Relaxed structures from a DFT study of C on Sb's site in Sb2Te3 (R-3m)

They can include metastable forms and reference structures, such as a clean host or a free molecule. Learned potentials proposed many of the starting structures, and made any amorphous part.

A periodic cell (CSb19Te30, charge -1), relaxed in r2SCAN+rVV10:
50
Lattice="10.7161 -3.7122 0 -4.2864 2.4748 -10.3073 0 14.8487 0" pbc="T T T"
Te -2.141 6.174 -10.286
Te -4.273 9.911 -10.286
Te 4.305 9.933 -10.276
Sb 4.304 4.865 -8.478
Sb -2.159 16.12 -8.452
Sb 6.343 1.266 -8.393
Sb -0.04 4.851 -8.418
Sb 0.099 12.44 -8.433
Sb 4.211 12.408 -8.368
Sb 2.18 8.614 -8.348
Sb -2.111 8.676 -8.312
Sb 6.455 8.676 -8.322
C 2.106 1.283 -6.866
Te 2.116 3.38 -6.7
Te -2.227 3.731 -6.717
Te 6.435 3.718 -6.689
Te 0.02 7.351 -6.668
Te 4.292 7.354 -6.689
Te 2.126 11.142 -6.663
Te -2.084 11.212 -6.658
Te 6.408 11.219 -6.669
Te 0.299 15.089 -6.665
Te 3.912 0.255 -6.575
Te 6.41 -1.246 -3.819
Te 8.67 9.912 -3.807
Te 0.01 2.53 -3.68
Te 8.573 2.477 -3.673
Te 2.151 6.145 -3.688
Te 6.445 6.182 -3.683
Te 0.007 9.846 -3.718
Te 4.336 9.846 -3.715
Te 2.189 13.568 -3.689
Te 4.289 2.494 -3.644
Sb 8.593 -2.46 -2.173
Sb 0.012 12.384 -2.068
Sb 6.415 1.222 -2.026
Sb 4.266 5.003 -1.987
Sb 8.514 4.981 -1.977
Sb 2.119 8.637 -2.03
Sb 4.29 12.33 -2.03
Sb 2.231 1.18 -1.877
Sb -0.123 4.905 -1.903
Sb 6.44 8.771 -1.912
Te 8.485 -0.054 -0.052
Te 2.149 11.127 -0.063
Te 4.332 -0.058 -0.047
Te 6.426 3.675 -0.034
Te 4.336 7.477 -0.02
Te 10.695 11.124 -0.036
Te 6.462 11.205 -0.048

A periodic cell (CSb19Te30, charge +1), relaxed in r2SCAN+rVV10:
50
Lattice="10.7161 -3.7122 0 -4.2864 2.4748 -10.3073 0 14.8487 0" pbc="T T T"
Te 6.398 -1.227 -10.298
Te 0.033 2.448 -10.305
Te 0.018 9.921 -10.279
Te 4.284 9.892 -10.264
Te -2.169 13.608 -10.302
Te -2.156 6.196 -10.215
Te 6.431 6.198 -10.229
Sb 4.35 4.905 -8.457
Sb 0.127 12.346 -8.457
Sb 6.362 1.349 -8.387
Sb -0.1 4.864 -8.382
Sb 4.199 12.293 -8.404
Sb -2.215 16.181 -8.423
Sb 2.166 8.561 -8.276
Sb 6.471 8.683 -8.261
Sb -2.114 8.711 -8.208
C 2.08 1.212 -6.957
Te 2.106 3.294 -6.766
Te 3.88 0.198 -6.655
Te -2.248 3.745 -6.657
Te 2.12 11.093 -6.653
Te 0.29 15.042 -6.673
Te 6.42 3.736 -6.626
Te 0.01 7.36 -6.596
Te 4.28 7.356 -6.623
Te -2.082 11.234 -6.589
Te 6.397 11.223 -6.638
Te 6.397 -1.214 -3.803
Te 8.654 9.917 -3.756
Te 0.029 2.535 -3.666
Te 4.276 2.481 -3.663
Te 8.588 2.451 -3.679
Te 6.476 6.173 -3.698
Te 0.011 9.878 -3.684
Te 4.332 9.906 -3.696
Te 2.17 13.582 -3.666
Te 2.164 6.175 -3.646
Sb 8.608 -2.43 -2.158
Sb 4.328 5 -2.06
Sb 4.313 12.369 -2.055
Sb 6.411 1.256 -1.994
Sb 8.537 4.945 -2.01
Sb 2.171 8.68 -2.003
Sb 0.027 12.357 -1.997
Sb -0.107 4.915 -1.879
Sb 6.488 8.795 -1.903
Sb 2.23 1.18 -1.834
Te 8.503 -0.034 -0.03
Te 6.423 3.669 -0.006
Te 6.468 11.166 -0.027

A periodic cell (CSb19Te30, net moment 1 μB), relaxed in r2SCAN+rVV10:
50
Lattice="10.7161 -3.7122 0 -4.2864 2.4748 -10.3073 0 14.8487 0" pbc="T T T"
Te -2.147 6.192 -10.253
Te 6.438 6.202 -10.259
Te 4.295 9.919 -10.277
Sb 4.324 4.884 -8.472
Sb 0.118 12.398 -8.452
Sb 6.35 1.319 -8.398
Sb -0.07 4.858 -8.405
Sb 4.205 12.356 -8.389
Sb -2.184 16.157 -8.447
Sb 2.173 8.591 -8.32
Sb -2.109 8.699 -8.266
Sb 6.461 8.684 -8.297
C 2.099 1.245 -6.948
Te 2.112 3.334 -6.741
Te -2.239 3.74 -6.694
Te 6.425 3.735 -6.661
Te 4.285 7.361 -6.664
Te 2.123 11.124 -6.663
Te 6.405 11.225 -6.657
Te 0.3 15.064 -6.687
Te 3.906 0.224 -6.629
Te 0.017 7.362 -6.635
Te -2.087 11.232 -6.63
Te 6.403 -1.227 -3.813
Te 8.659 9.916 -3.777
Te 0.022 2.534 -3.677
Te 4.281 2.485 -3.661
Te 8.583 2.466 -3.683
Te 2.161 6.161 -3.672
Te 6.46 6.179 -3.695
Te 0.011 9.867 -3.705
Te 4.333 9.876 -3.708
Te 2.174 13.583 -3.681
Sb 8.599 -2.438 -2.166
Sb 4.296 12.354 -2.05
Sb 6.412 1.245 -2.017
Sb 4.302 5.002 -2.034
Sb 8.529 4.963 -1.999
Sb 2.148 8.658 -2.02
Sb 0.022 12.37 -2.03
Sb 2.229 1.184 -1.855
Sb -0.113 4.911 -1.894
Sb 6.468 8.785 -1.91
Te 4.328 -0.037 -0.029
Te 8.493 -0.04 -0.045
Te 6.426 3.676 -0.026
Te 4.317 7.465 -0.002
Te 2.136 11.135 -0.034
Te 10.692 11.141 -0.018
Te 6.468 11.189 -0.046

A periodic cell (CSb37Te57, charge -1), relaxed in r2SCAN+rVV10:
95
Lattice="-4.2864 9.8991 -10.3073 -15.0026 3.7122 0 -4.2864 12.3739 10.3073" pbc="T T T"
Te -19.288 13.631 -10.281
Sb -8.588 12.343 -8.37
Sb -17.167 12.371 -8.345
Sb -12.887 12.383 -8.332
Te -4.29 7.414 -6.673
Te -14.999 11.13 -6.657
Te -10.717 11.128 -6.668
Te -6.436 11.128 -6.68
Te -8.586 14.848 -6.716
Te -17.142 14.857 -6.662
Te -12.812 14.893 -6.687
Te -10.722 6.181 -3.658
Te -6.425 6.186 -3.651
Te -17.146 9.881 -3.655
Te -12.851 9.868 -3.669
Te -8.581 9.91 -3.66
Te -4.295 9.911 -3.712
Te -15.004 13.612 -3.666
Te -10.728 13.605 -3.682
Te -6.476 13.632 -3.655
Te -17.164 17.341 -3.655
Te -12.826 17.341 -3.703
Te -8.598 17.329 -3.623
Sb -17.111 12.354 -2.066
Sb -12.858 4.957 -1.951
Sb -8.565 4.97 -1.962
Sb -10.69 8.648 -1.975
Sb -14.959 8.667 -1.956
Sb -6.432 8.67 -2.021
Sb -12.826 12.371 -2.018
Sb -19.307 16.127 -2.048
Sb -10.738 16.066 -2.036
Sb -6.443 16.114 -1.968
Sb -17.164 19.829 -1.98
Sb -12.857 19.764 -2
Sb -8.494 12.328 -1.859
Sb -15.104 16.035 -1.873
Sb -8.583 19.806 -1.879
Sb -4.279 5.083 -1.85
Te -10.712 3.731 0.013
Te -6.434 3.742 0.009
Te -2.145 3.754 0.025
Te -12.858 7.435 -0.004
Te -8.565 7.434 -0.034
Te -4.306 7.515 -0.024
Te -15.02 11.121 -0.04
Te -10.7 11.116 0.01
Te -6.389 11.092 -0.04
Te -17.213 14.816 -0.049
Te -12.907 14.823 -0.001
Te -8.573 14.825 0.026
Te -10.707 18.539 0.004
Te -19.317 18.555 -0.028
Te -15.055 18.552 0.003
Te -12.876 22.247 0.006
Te -21.442 22.269 0.008
Te -17.154 22.275 0.021
Sb -17.195 17.23 1.85
Sb -6.362 6.24 1.898
Sb -8.519 9.93 1.898
Sb -17.248 9.967 1.893
Sb -6.441 13.493 1.888
Sb -15.102 13.641 1.863
Sb -12.899 17.31 1.95
Sb -10.743 21 1.931
Sb -15.025 6.209 1.984
Sb -10.692 6.203 1.988
Sb -12.906 9.899 1.982
Sb -10.765 13.588 1.958
Sb -8.579 17.279 1.975
Sb -19.302 20.994 1.985
Sb -15.058 21.021 1.967
C -4.281 9.883 3.337
Te -15.062 8.735 3.628
Te -10.678 8.689 3.615
Te -12.931 12.387 3.621
Te -8.59 12.362 3.596
Te -17.481 12.582 3.631
Te -19.273 15.671 3.615
Te -6.416 15.999 3.628
Te -15.038 16.073 3.573
Te -10.738 16.07 3.636
Te -17.176 19.726 3.627
Te -12.874 19.78 3.63
Te -6.074 8.857 3.697
Te -10.724 11.132 6.662
Te -6.446 11.149 6.712
Te -15.066 11.204 6.657
Te -17.14 14.861 6.705
Te -12.865 14.861 6.674
Te -8.581 14.852 6.681
Te -19.299 18.517 6.659
Sb -10.686 13.644 8.335
Sb -6.457 13.645 8.348
Sb -15.006 13.648 8.381

A periodic cell (CSb37Te57, charge +1), relaxed in r2SCAN+rVV10:
95
Lattice="-4.2864 9.8991 -10.3073 -15.0026 3.7122 0 -4.2864 12.3739 10.3073" pbc="T T T"
Te -4.295 9.919 -10.273
Sb -8.587 12.304 -8.331
Sb -17.169 12.38 -8.343
Sb -12.923 12.36 -8.304
Te -8.599 14.816 -6.722
Te -17.125 14.859 -6.656
Te -12.824 14.875 -6.687
Te -4.287 7.437 -6.649
Te -15.021 11.113 -6.639
Te -10.735 11.128 -6.629
Te -6.427 11.123 -6.648
Te -12.82 17.385 -3.751
Te -6.437 6.179 -3.654
Te -12.862 9.908 -3.654
Te -8.595 9.918 -3.661
Te -4.306 9.896 -3.711
Te -15.03 13.63 -3.67
Te -10.739 13.646 -3.664
Te -10.739 6.182 -3.646
Te -17.153 9.883 -3.639
Te -6.464 13.627 -3.646
Te -17.15 17.338 -3.643
Te -8.542 17.348 -3.65
Sb -10.722 16.157 -2.144
Sb -8.572 4.974 -1.962
Sb -10.69 8.658 -1.964
Sb -6.446 8.673 -2.031
Sb -17.153 12.338 -2.033
Sb -12.876 12.414 -2.039
Sb -19.325 16.111 -2.04
Sb -12.778 19.795 -2.047
Sb -12.857 4.968 -1.943
Sb -4.291 5.079 -1.863
Sb -14.951 8.698 -1.934
Sb -8.489 12.333 -1.864
Sb -15.156 16.028 -1.857
Sb -6.402 16.105 -1.935
Sb -17.175 19.816 -1.928
Sb -8.507 19.817 -1.877
Te -6.402 11.107 -0.052
Te -17.199 14.83 -0.055
Te -10.716 3.72 0.019
Te -6.448 3.729 0.034
Te -2.154 3.737 0.045
Te -12.866 7.431 0.002
Te -8.579 7.436 -0.038
Te -4.315 7.489 -0.044
Te -15.017 11.119 -0.047
Te -10.708 11.124 0.026
Te -12.882 14.83 0.038
Te -8.588 14.833 0.048
Te -19.303 18.558 -0.032
Te -15.029 18.579 0.043
Te -10.721 18.558 0.018
Te -21.45 22.262 0.026
Te -17.149 22.274 0.038
Te -12.881 22.251 0.02
Sb -6.388 6.095 1.842
Sb -17.272 9.858 1.83
Sb -8.611 9.973 1.847
Sb -6.566 13.552 1.831
Sb -14.994 13.721 1.826
Sb -17.051 17.318 1.836
Sb -10.721 21.016 1.942
Sb -15.011 6.196 1.994
Sb -10.702 6.203 1.975
Sb -12.932 9.889 1.98
Sb -10.786 13.598 2.019
Sb -8.568 17.322 1.999
Sb -12.825 17.356 2.001
Sb -19.294 20.992 1.987
Sb -15.026 21.055 1.993
C -4.308 9.896 3.301
Te -17.517 12.584 3.513
Te -19.306 15.675 3.477
Te -15.073 8.711 3.625
Te -10.693 8.703 3.605
Te -6.1 8.862 3.578
Te -12.944 12.382 3.64
Te -8.617 12.371 3.611
Te -6.441 16.018 3.622
Te -15.001 16.095 3.597
Te -17.164 19.738 3.634
Te -10.734 16.082 3.689
Te -12.858 19.805 3.673
Te -10.715 11.115 6.649
Te -15.018 11.165 6.7
Te -6.407 11.153 6.661
Te -17.142 14.845 6.716
Te -12.873 14.839 6.686
Te -8.587 14.836 6.673
Te -19.296 18.524 6.659
Sb -10.664 13.564 8.295
Sb -6.434 13.618 8.283
Sb -14.966 13.653 8.401

A periodic cell (CSb37Te57, net moment 1 μB), relaxed in r2SCAN+rVV10:
95
Lattice="-4.2864 9.8991 -10.3073 -15.0026 3.7122 0 -4.2864 12.3739 10.3073" pbc="T T T"
Te -4.297 9.923 -10.267
Sb -8.592 12.327 -8.343
Sb -17.177 12.377 -8.331
Sb -12.908 12.377 -8.301
Te -6.434 11.133 -6.655
Te -8.6 14.837 -6.707
Te -17.142 14.865 -6.653
Te -12.829 14.888 -6.676
Te -4.294 7.425 -6.647
Te -15.014 11.122 -6.636
Te -10.73 11.134 -6.636
Te -12.86 9.895 -3.656
Te -8.592 9.918 -3.657
Te -4.304 9.905 -3.705
Te -15.02 13.627 -3.655
Te -10.745 13.635 -3.666
Te -12.819 17.369 -3.72
Te -10.735 6.181 -3.645
Te -6.436 6.186 -3.647
Te -17.156 9.885 -3.642
Te -6.47 13.63 -3.645
Te -17.153 17.341 -3.645
Te -8.559 17.343 -3.624
Sb -10.725 16.123 -2.086
Sb -8.572 4.974 -1.954
Sb -10.698 8.658 -1.967
Sb -6.445 8.677 -2.027
Sb -17.131 12.346 -2.045
Sb -12.85 12.401 -2.015
Sb -19.316 16.128 -2.045
Sb -12.813 19.787 -2.019
Sb -12.859 4.967 -1.937
Sb -4.291 5.084 -1.851
Sb -14.958 8.683 -1.939
Sb -8.497 12.336 -1.853
Sb -6.417 16.108 -1.939
Sb -17.171 19.829 -1.942
Sb -8.54 19.821 -1.868
Sb -15.128 16.042 -1.85
Te -10.719 3.727 0.026
Te -6.447 3.742 0.034
Te -2.155 3.754 0.039
Te -12.865 7.437 0.005
Te -8.575 7.438 -0.031
Te -4.317 7.508 -0.026
Te -15.022 11.124 -0.033
Te -10.703 11.121 0.026
Te -6.401 11.104 -0.043
Te -17.207 14.83 -0.04
Te -12.895 14.829 0.03
Te -8.578 14.83 0.046
Te -19.308 18.556 -0.018
Te -15.048 18.567 0.039
Te -10.72 18.552 0.021
Te -21.447 22.266 0.028
Te -17.152 22.276 0.037
Te -12.885 22.252 0.024
Sb -15.062 13.682 1.847
Sb -6.376 6.177 1.875
Sb -17.27 9.922 1.863
Sb -8.558 9.953 1.879
Sb -6.504 13.521 1.863
Sb -17.129 17.264 1.855
Sb -15.026 6.215 2
Sb -10.702 6.209 1.991
Sb -12.917 9.897 1.999
Sb -10.778 13.591 2
Sb -12.866 17.331 1.988
Sb -8.576 17.297 2.002
Sb -19.298 20.996 2.003
Sb -15.049 21.035 2.002
Sb -10.735 21.01 1.95
C -4.306 9.883 3.224
Te -19.296 15.676 3.537
Te -15.068 8.73 3.64
Te -10.686 8.694 3.624
Te -6.106 8.852 3.641
Te -12.941 12.383 3.641
Te -8.599 12.367 3.612
Te -17.5 12.574 3.557
Te -6.432 16.011 3.637
Te -15.024 16.08 3.602
Te -10.742 16.075 3.677
Te -17.177 19.737 3.651
Te -12.868 19.791 3.667
Te -10.724 11.128 6.662
Te -15.036 11.179 6.686
Te -6.428 11.162 6.696
Te -8.589 14.849 6.678
Te -17.145 14.854 6.715
Te -12.871 14.853 6.684
Te -19.304 18.525 6.67
Sb -10.673 13.606 8.316
Sb -6.452 13.637 8.325
Sb -14.984 13.654 8.396

A periodic cell (CSb37Te57, charge -1), relaxed in r2SCAN+rVV10:
95
Lattice="-4.2864 9.8991 -10.3073 -15.0026 3.7122 0 -4.2864 12.3739 10.3073" pbc="T T T"
Te -4.291 9.916 -10.283
Sb -17.157 12.38 -8.324
Sb -12.874 12.389 -8.308
Sb -8.579 12.356 -8.348
Te -8.587 14.862 -6.673
Te -4.292 7.415 -6.633
Te -15.004 11.123 -6.623
Te -10.721 11.13 -6.63
Te -6.442 11.142 -6.637
Te -17.142 14.868 -6.622
Te -12.827 14.909 -6.642
Te -4.292 9.908 -3.752
Te -10.721 6.177 -3.692
Te -6.42 6.182 -3.689
Te -17.148 9.881 -3.695
Te -12.848 9.879 -3.709
Te -8.573 9.905 -3.695
Te -14.996 13.612 -3.708
Te -10.712 13.6 -3.697
Te -6.461 13.622 -3.689
Te -17.163 17.344 -3.707
Te -12.827 17.332 -3.714
Te -8.584 17.323 -3.655
Sb -17.122 12.355 -2.075
Sb -19.302 16.113 -2.065
Sb -12.873 4.954 -1.97
Sb -8.576 4.958 -1.986
Sb -10.706 8.646 -1.991
Sb -14.976 8.664 -1.982
Sb -6.436 8.665 -2.043
Sb -12.829 12.367 -2.025
Sb -10.751 16.062 -2.048
Sb -6.448 16.095 -1.982
Sb -17.17 19.818 -2
Sb -12.867 19.763 -2.009
Sb -4.29 5.068 -1.876
Sb -8.496 12.316 -1.874
Sb -15.103 16.035 -1.905
Sb -8.588 19.8 -1.915
Te -17.2 14.821 -0.063
Te -10.71 3.725 0.008
Te -6.435 3.743 0.012
Te -2.147 3.746 0.022
Te -12.865 7.44 -0.007
Te -8.564 7.437 -0.038
Te -4.292 7.509 -0.03
Te -15.015 11.129 -0.044
Te -10.709 11.12 0.006
Te -6.379 11.101 -0.038
Te -12.912 14.832 -0.011
Te -8.576 14.82 0.027
Te -19.305 18.544 -0.028
Te -15.057 18.541 -0.004
Te -10.713 18.547 -0.001
Te -12.881 22.248 0.012
Te -21.44 22.269 0.007
Te -17.153 22.269 0.022
Sb -6.354 6.258 1.924
Sb -8.501 9.934 1.919
Sb -17.231 9.968 1.901
Sb -6.446 13.509 1.901
Sb -15.098 13.647 1.884
Sb -17.187 17.219 1.877
Sb -15.014 6.218 2.007
Sb -10.685 6.219 2.002
Sb -12.892 9.909 2.004
Sb -10.756 13.591 1.978
Sb -12.885 17.313 1.971
Sb -8.57 17.292 1.997
Sb -19.292 20.991 2.001
Sb -15.047 21.018 1.986
Sb -10.733 21.012 1.955
C -4.292 9.896 3.365
Te -8.592 12.36 3.638
Te -15.03 16.07 3.621
Te -15.06 8.73 3.668
Te -10.672 8.693 3.663
Te -6.087 8.869 3.694
Te -12.941 12.39 3.654
Te -17.498 12.577 3.67
Te -19.296 15.684 3.665
Te -6.428 16.003 3.667
Te -10.738 16.068 3.675
Te -17.185 19.716 3.664
Te -12.874 19.779 3.673
Te -10.722 11.137 6.626
Te -15.06 11.182 6.612
Te -12.86 14.851 6.628
Te -8.583 14.855 6.643
Te -19.301 18.513 6.618
Te -6.446 11.147 6.67
Te -17.136 14.863 6.662
Sb -15.015 13.635 8.349
Sb -10.701 13.639 8.323
Sb -6.472 13.636 8.323

A periodic cell (CSb37Te57, charge +1), relaxed in r2SCAN+rVV10:
95
Lattice="-4.2864 9.8991 -10.3073 -15.0026 3.7122 0 -4.2864 12.3739 10.3073" pbc="T T T"
Te -4.295 9.915 -10.275
Sb -8.575 12.317 -8.304
Sb -17.157 12.387 -8.315
Sb -12.902 12.363 -8.283
Te -8.595 14.827 -6.663
Te -4.288 7.43 -6.607
Te -15.02 11.115 -6.602
Te -10.731 11.129 -6.596
Te -6.431 11.134 -6.61
Te -17.134 14.869 -6.613
Te -12.831 14.89 -6.642
Te -4.298 9.901 -3.751
Te -12.809 17.39 -3.77
Te -10.732 6.176 -3.681
Te -6.432 6.172 -3.684
Te -17.162 9.88 -3.689
Te -12.866 9.9 -3.702
Te -8.588 9.914 -3.691
Te -15.019 13.629 -3.71
Te -10.721 13.626 -3.71
Te -6.452 13.62 -3.686
Te -17.153 17.337 -3.695
Te -8.539 17.34 -3.688
Sb -10.733 16.134 -2.168
Sb -6.456 8.665 -2.053
Sb -17.165 12.344 -2.055
Sb -12.88 12.408 -2.061
Sb -19.322 16.102 -2.058
Sb -12.798 19.792 -2.065
Sb -12.871 4.959 -1.971
Sb -8.583 4.958 -1.979
Sb -14.98 8.69 -1.972
Sb -10.712 8.653 -1.982
Sb -6.415 16.091 -1.963
Sb -17.183 19.806 -1.971
Sb -4.298 5.065 -1.887
Sb -8.494 12.329 -1.882
Sb -15.146 16.034 -1.901
Sb -8.522 19.809 -1.916
Te -6.397 11.115 -0.053
Te -17.173 14.841 -0.074
Te -10.717 3.718 0.019
Te -6.446 3.736 0.043
Te -2.152 3.739 0.046
Te -12.868 7.437 0.003
Te -8.576 7.436 -0.043
Te -4.3 7.485 -0.046
Te -15.012 11.128 -0.048
Te -10.714 11.126 0.03
Te -12.896 14.838 0.031
Te -8.592 14.834 0.049
Te -19.297 18.55 -0.032
Te -15.04 18.554 0.036
Te -10.719 18.556 0.015
Te -21.446 22.268 0.019
Te -17.149 22.272 0.032
Te -12.882 22.259 0.024
Sb -6.372 6.121 1.884
Sb -17.256 9.871 1.863
Sb -8.599 9.986 1.876
Sb -6.552 13.561 1.86
Sb -15.004 13.719 1.858
Sb -17.064 17.29 1.878
Sb -15.003 6.208 2.024
Sb -10.696 6.215 1.996
Sb -12.923 9.906 2.007
Sb -10.779 13.613 2.034
Sb -8.556 17.327 2.022
Sb -12.816 17.357 2.02
Sb -19.282 20.992 2.012
Sb -15.013 21.048 2.011
Sb -10.713 21.019 1.966
C -4.316 9.895 3.33
Te -6.107 8.862 3.596
Te -8.615 12.378 3.649
Te -17.524 12.578 3.569
Te -19.316 15.677 3.558
Te -14.994 16.095 3.644
Te -15.069 8.71 3.674
Te -10.696 8.706 3.655
Te -12.947 12.396 3.679
Te -6.442 16.017 3.673
Te -10.727 16.084 3.722
Te -17.169 19.731 3.678
Te -12.857 19.804 3.711
Te -10.717 11.131 6.606
Te -15.041 11.16 6.636
Te -6.404 11.155 6.625
Te -12.864 14.838 6.631
Te -8.581 14.842 6.633
Te -19.3 18.513 6.608
Te -17.136 14.845 6.662
Sb -10.681 13.571 8.276
Sb -6.447 13.615 8.262
Sb -14.98 13.636 8.36

A periodic cell (CSb37Te57, net moment 1 μB), relaxed in r2SCAN+rVV10:
95
Lattice="-4.2864 9.8991 -10.3073 -15.0026 3.7122 0 -4.2864 12.3739 10.3073" pbc="T T T"
Te -4.297 9.919 -10.27
Sb -8.583 12.343 -8.318
Sb -17.163 12.387 -8.31
Sb -12.892 12.385 -8.284
Te -8.597 14.85 -6.657
Te -4.295 7.424 -6.61
Te -15.018 11.122 -6.602
Te -10.733 11.135 -6.601
Te -6.442 11.144 -6.612
Te -17.145 14.872 -6.607
Te -12.84 14.906 -6.631
Te -10.732 6.179 -3.679
Te -6.432 6.178 -3.681
Te -17.16 9.884 -3.685
Te -12.862 9.896 -3.696
Te -8.586 9.915 -3.686
Te -4.297 9.906 -3.749
Te -15.011 13.624 -3.697
Te -10.723 13.619 -3.696
Te -6.459 13.624 -3.681
Te -17.153 17.342 -3.692
Te -8.56 17.335 -3.662
Te -12.818 17.367 -3.732
Sb -17.145 12.349 -2.061
Sb -19.313 16.114 -2.064
Sb -10.739 16.106 -2.101
Sb -12.873 4.959 -1.961
Sb -8.584 4.961 -1.972
Sb -14.983 8.674 -1.97
Sb -10.717 8.655 -1.98
Sb -6.454 8.668 -2.05
Sb -12.857 12.397 -2.032
Sb -6.431 16.097 -1.96
Sb -17.174 19.819 -1.972
Sb -12.831 19.782 -2.024
Sb -4.299 5.066 -1.871
Sb -8.501 12.327 -1.866
Sb -15.124 16.043 -1.888
Sb -8.552 19.81 -1.902
Te -17.187 14.835 -0.059
Te -10.719 3.722 0.021
Te -6.446 3.744 0.037
Te -2.156 3.745 0.041
Te -12.872 7.441 0.001
Te -8.573 7.439 -0.033
Te -4.303 7.499 -0.029
Te -15.022 11.131 -0.035
Te -10.713 11.126 0.027
Te -6.39 11.112 -0.041
Te -12.902 14.838 0.024
Te -8.582 14.828 0.047
Te -19.301 18.549 -0.022
Te -15.05 18.549 0.032
Te -10.718 18.555 0.021
Te -21.445 22.271 0.024
Te -17.154 22.274 0.035
Te -12.887 22.259 0.029
Sb -6.364 6.197 1.908
Sb -17.254 9.931 1.886
Sb -8.542 9.963 1.899
Sb -6.495 13.534 1.884
Sb -15.061 13.684 1.87
Sb -17.132 17.247 1.885
Sb -15.014 6.221 2.026
Sb -10.697 6.219 2.008
Sb -12.906 9.91 2.019
Sb -10.768 13.601 2.017
Sb -12.853 17.336 2.006
Sb -8.563 17.309 2.02
Sb -19.287 20.995 2.019
Sb -15.036 21.033 2.014
Sb -10.727 21.019 1.97
C -4.31 9.893 3.255
Te -6.11 8.862 3.639
Te -17.511 12.575 3.613
Te -19.309 15.683 3.609
Te -15.017 16.083 3.642
Te -15.065 8.725 3.682
Te -10.683 8.699 3.669
Te -12.946 12.39 3.676
Te -8.6 12.369 3.653
Te -6.436 16.014 3.681
Te -10.735 16.078 3.711
Te -17.18 19.727 3.684
Te -12.87 19.794 3.705
Te -10.719 11.139 6.625
Te -15.047 11.171 6.635
Te -12.867 14.849 6.637
Te -8.584 14.85 6.643
Te -19.306 18.515 6.621
Te -6.428 11.152 6.661
Te -17.146 14.853 6.67
Sb -10.691 13.606 8.304
Sb -6.465 13.626 8.304
Sb -14.999 13.639 8.364

A periodic cell (CSb19Te30, charge +1), relaxed in HSE06:
50
Lattice="10.7161 -3.7122 0 -4.2864 2.4748 -10.3073 0 14.8487 0" pbc="T T T"
Te 2.146 6.141 -10.304
Te 0.01 9.933 -10.277
Te 4.284 9.915 -10.257
Te 6.41 13.611 -10.29
Te -2.155 6.173 -10.198
Te 6.428 6.191 -10.221
Sb 4.388 4.926 -8.49
Sb 0.133 12.314 -8.488
Sb -2.253 16.194 -8.451
Sb 6.39 1.375 -8.407
Sb -0.12 4.863 -8.387
Sb 4.196 12.259 -8.42
Sb 2.175 8.553 -8.274
Sb 6.487 8.673 -8.272
Sb -2.101 8.714 -8.207
C 2.083 1.214 -6.963
Te 2.114 3.281 -6.788
Te 3.873 0.206 -6.674
Te -2.254 3.74 -6.698
Te 6.438 3.743 -6.665
Te 4.293 7.374 -6.66
Te 2.116 11.086 -6.692
Te 6.394 11.209 -6.677
Te 0.309 15.045 -6.714
Te 0.01 7.376 -6.622
Te -2.1 11.214 -6.614
Te 6.408 -1.22 -3.747
Te 0.007 2.539 -3.651
Te 6.478 6.159 -3.67
Te 0.001 9.885 -3.658
Te 4.328 9.911 -3.655
Te 8.635 9.912 -3.695
Te 4.279 2.475 -3.624
Te 8.585 2.452 -3.638
Te 2.178 6.188 -3.601
Te 2.178 13.584 -3.643
Sb 8.608 -2.424 -2.167
Sb 4.34 5.002 -2.08
Sb 4.296 12.37 -2.052
Sb 6.404 1.272 -1.97
Sb 8.523 4.939 -2.004
Sb 2.172 8.692 -2.009
Sb 0.039 12.355 -1.982
Sb -0.133 4.893 -1.875
Sb 6.479 8.812 -1.859
Sb 2.232 1.167 -1.815
Te 4.283 0.005 -0.017
Te 8.533 -0.01 -0.032
Te 2.112 11.131 -0.004
Te 6.462 11.132 -0.025

A periodic cell (CSb19Te30, net moment 1 μB), relaxed in HSE06:
50
Lattice="10.7161 -3.7122 0 -4.2864 2.4748 -10.3073 0 14.8487 0" pbc="T T T"
Te 6.435 6.193 -10.253
Te 4.29 9.931 -10.276
Te -2.148 6.172 -10.244
Sb 4.342 4.891 -8.493
Sb 0.127 12.389 -8.474
Sb -2.2 16.164 -8.462
Sb 6.363 1.332 -8.412
Sb -0.082 4.853 -8.412
Sb 4.202 12.335 -8.41
Sb 2.179 8.586 -8.316
Sb -2.104 8.702 -8.271
Sb 6.471 8.675 -8.305
C 2.11 1.239 -6.988
Te 2.117 3.318 -6.764
Te 3.906 0.222 -6.655
Te -2.238 3.732 -6.729
Te 6.438 3.734 -6.702
Te 0.014 7.375 -6.667
Te 4.292 7.385 -6.696
Te 2.124 11.124 -6.705
Te -2.099 11.215 -6.66
Te 6.408 11.213 -6.699
Te 0.32 15.061 -6.729
Te 6.416 -1.234 -3.758
Te 0.002 2.537 -3.659
Te 6.459 6.159 -3.663
Te 0.003 9.876 -3.67
Te 4.323 9.893 -3.662
Te 8.644 9.907 -3.72
Te 2.181 13.586 -3.659
Te 4.281 2.483 -3.629
Te 8.582 2.466 -3.642
Te 2.173 6.183 -3.624
Sb 8.607 -2.44 -2.173
Sb 6.406 1.264 -2.007
Sb 4.306 5.006 -2.044
Sb 8.515 4.962 -1.996
Sb 2.144 8.668 -2.011
Sb 0.028 12.374 -2.012
Sb 4.278 12.356 -2.05
Sb -0.132 4.894 -1.887
Sb 6.453 8.798 -1.868
Sb 2.231 1.179 -1.837
Te 8.52 -0.017 -0.051
Te 4.291 -0.004 -0.046
Te 6.434 3.675 -0.016
Te 4.315 7.471 -0.002
Te 2.137 11.137 -0.033
Te 10.708 11.133 -0.008
Te 6.466 11.156 -0.045
